Relaxed structures: Ba2CaIn2Sb4

One point defect at a time was put into Ba2CaIn2Sb4: Ba-on-Ca antisite; Sb vacancy (7-fold site); Ba vacancy. The perfect cell has 36 atoms. Its lattice was held, and the atoms relaxed.

Ba2CaIn2Sb4 (C2/m), relaxed in r2SCAN:
{"group": "C2/m", "cell": {"a": 17.038, "b": 5.151, "c": 7.36, "beta": 110.24}, "sites": [["Ba", "4i", 0.1327, 0, 0.596], ["Ca", "2a", 0, 0, 0], ["In", "4i", 0.1632, 0.5, 0.0036], ["Sb", "4i", 0.0028, 0.5, 0.2755], ["Sb", "4i", 0.2067, 0, 0.199]]}

Ba2CaIn2Sb4 (C2/m), relaxed in PBEsol:
{"group": "C2/m", "cell": {"a": 16.663, "b": 5.115, "c": 7.155, "beta": 109.89}, "sites": [["Ba", "4i", 0.1335, 0, 0.6066], ["Ca", "2a", 0, 0, 0], ["In", "4i", 0.1606, 0.5, 0.006], ["Sb", "4i", 0.0085, 0.5, 0.2828], ["Sb", "4i", 0.2065, 0, 0.2039]]}

A neutral Ba-on-Ca antisite in Ba2CaIn2Sb4 (C2/m), 36-atom cell, relaxed in r2SCAN:
{"group": "C2/m", "cell": {"a": 14.721, "b": 10.302, "c": 17.038, "beta": 110.24}, "sites": [["Ba", "2a", 0, 0, 0], ["Ba", "4i", 0.2011, 0, 0.8659], ["Ba", "4i", 0.2021, 0.5, 0.8652], ["Ba", "8j", 0.2057, 0.2522, 0.3686], ["Ca", "2b", 0, 0.5, 0], ["Ca", "4h", 0, 0.2747, 0.5], ["In", "4i", 0.0029, 0, 0.6648], ["In", "4i", 0.0042, 0.5, 0.3346], ["In", "8j", 0.0043, 0.2514, 0.1649], ["Sb", "4i", 0.1039, 0.5, 0.2067], ["Sb", "4i", 0.1039, 0, 0.2145], ["Sb", "4i", 0.1145, 0, 0.507], ["Sb", "4i", 0.15, 0.5, 0.498], ["Sb", "8j", 0.0974, 0.2528, 0.7067], ["Sb", "8j", 0.1431, 0.2585, 0.9993]]}

A neutral Ba-on-Ca antisite in Ba2CaIn2Sb4 (C2/m), 36-atom cell, relaxed in PBEsol:
{"group": "C2/m", "cell": {"a": 14.31, "b": 10.231, "c": 16.663, "beta": 109.89}, "sites": [["Ba", "2a", 0, 0, 0], ["Ba", "4i", 0.1971, 0, 0.8646], ["Ba", "4i", 0.198, 0.5, 0.8647], ["Ba", "8j", 0.1968, 0.2513, 0.3685], ["Ca", "2b", 0, 0.5, 0], ["Ca", "4h", 0, 0.2502, 0.5], ["In", "4i", 0.0033, 0.5, 0.6594], ["In", "4i", 0.0054, 0, 0.6573], ["In", "8j", 0.0029, 0.2507, 0.1626], ["Sb", "4i", 0.1026, 0.5, 0.2078], ["Sb", "4i", 0.1036, 0, 0.2151], ["Sb", "4i", 0.1414, 0.5, 0.5094], ["Sb", "4i", 0.1415, 0, 0.5098], ["Sb", "8j", 0.1023, 0.2504, 0.7059], ["Sb", "8j", 0.1457, 0.2582, 0.0061]]}

A neutral Sb vacancy (7-fold site) in Ba2CaIn2Sb4 (C2/m), 36-atom cell, relaxed in r2SCAN:
35
Lattice="-2.5497 -5.1512 6.9045 -2.5497 5.1512 6.9045 -14.488 -5.1512 -6.9133" pbc="T T T"
Ba -13.743 -5.151 -2.656
Sb -11.519 -2.581 -1.369
Ca -17.003 -5.151 -0.063
In -11.296 -5.151 -0.061
Ca -8.556 -2.531 -0.059
In -14.403 -8.021 0.319
In -14.403 -2.282 0.319
In -11.725 0 0.355
Sb -14.024 -5.151 1.227
Sb -5.491 -2.585 1.325
Sb -9.064 -5.151 1.726
Sb -17.646 -7.748 1.906
Sb -17.646 -2.554 1.906
Sb -9.148 0 2.017
Ba -11.817 -7.592 2.744
Ba -11.817 -2.711 2.744
Ba -3.283 0 2.767
Ba -16.158 -5.151 4.09
Ba -7.754 -2.617 4.076
Ba -7.754 2.617 4.076
Sb -10.375 0 4.81
Sb -1.856 -2.597 4.925
Sb -1.856 2.597 4.925
Sb -10.375 -5.151 5.045
Sb -5.511 -5.151 5.519
Sb -14.069 -2.57 5.536
Sb -5.528 0 5.525
Ca -11.106 -2.62 6.845
In -8.312 0 6.836
In -8.248 -5.151 6.893
In -5.308 -2.573 6.883
In -5.308 2.573 6.883
Sb -8.041 -2.566 8.229
Ba -5.826 0 9.659
Ca -5.104 0 13.733

A neutral Sb vacancy (7-fold site) in Ba2CaIn2Sb4 (C2/m), 36-atom cell, relaxed in PBEsol:
35
Lattice="-2.4658 -5.1154 6.7165 -2.4658 5.1154 6.7165 -14.1969 -5.1154 -6.7935" pbc="T T T"
Ba -13.455 -5.115 -2.611
Sb -11.27 -2.556 -1.386
Ca -16.634 -5.115 -0.119
In -11.011 -5.115 -0.094
Ca -8.353 -2.55 -0.09
In -14.119 -7.978 0.269
In -14.119 -2.253 0.269
In -11.389 0 0.265
Sb -13.728 -5.115 1.171
Sb -5.371 -2.556 1.294
Sb -17.205 -7.692 1.829
Sb -8.867 -5.115 1.831
Sb -17.205 -2.539 1.829
Sb -8.822 0 1.823
Ba -11.55 -7.59 2.575
Ba -11.55 -2.641 2.575
Ba -3.175 0 2.615
Ba -15.825 -5.115 3.988
Ba -7.58 -2.534 3.997
Ba -7.58 2.534 3.997
Sb -10.185 -5.115 4.746
Sb -10.196 0 4.691
Sb -1.87 -2.569 4.783
Sb -1.87 2.569 4.783
Sb -5.374 -5.115 5.294
Sb -13.736 -2.559 5.331
Sb -5.371 0 5.323
Ca -10.819 -2.565 6.626
In -5.094 -2.564 6.637
In -5.094 2.564 6.637
In -8.094 -5.115 6.674
In -8.125 0 6.673
Sb -7.837 -2.56 8.011
Ba -5.633 0 9.322
Ca -4.935 0 13.369
